Computed properties of Lu4O3Te3 (Cm)

Lu4O3Te3 was modelled from Lu4O3S3 (Cm; itself made from Ga2O3 by substitution) by replacing S by Te.

Structure relaxed by PBE in the program VASP. Also run on that structure: the hybrid HSE06@PBE (GPAW), r2SCAN+D3(BJ) (VASP) and RPBE (Quantum ESPRESSO).

Computing times, on virtual CPUs of a shared server
Method | k-points | One run
PBE (VASP) | 7×4×7 | not given
RPBE (Quantum ESPRESSO) | 7×4×7 | 7.2 min on 12 CPUs
r2SCAN+D3(BJ) (VASP) | 7×4×7 | not given
HSE06@PBE (GPAW) | 4×2×4 | not given
One run is the wall time to compute the 10-atom cell from scratch, at fixed geometry with those k-points, plus any analysis of its bands, orbitals and charges, which differs between methods.

An atom moved by 1.3 Å as the cell relaxed, so its bonds may not be those that it was built with. The cell's proportions changed by 30% as it relaxed. Spin-orbit coupling is left out of the properties listed below, though the crystal holds Te. PBE (VASP): With the Lu_3 pseudopotential, Lu's bonds to O and F come out up to about 1% shorter than in all-electron runs with the same functional, and volumes up to 4% smaller.

The crystal is monoclinic (Cm). Its primitive cell in fractional coordinates:
a, b, c = 4.024, 7.926, 9.156 Å; α, β, γ = 122.61°, 102.69°, 90°
O 0.4872 0.1931 0.9744
O 0.8843 0.9425 0.7686
O 0.0943 0.1246 0.1886
Te 0.483 0.6434 0.9659
Te 0.1804 0.6053 0.3607
Te 0.7718 0.1877 0.5436
Lu 0.6244 0.2677 0.2488
Lu 0.385 0.8584 0.7699
Lu 0.1298 0.9169 0.2596
Lu 0.96 0.2604 0.9199

Property | Method and value
Band gap (eV) | PBE gives 0.97, HSE06@PBE gives 1.70, r2SCAN+D3(BJ) gives 1.34, RPBE gives 1.07
Formation energy (eV/atom) | PBE gives −2.420
Volume per atom (Å³) | PBE gives 23.75
Harmonic-mean hole mass (m_e) | PBE gives 0.31

In PBE the gap is direct; the valence edge is mainly Te p; the conduction edge is mainly Lu d. The machine-learned potential MACE-MPA-0+D3(BJ) has no result, as it relaxes the parent to another structure.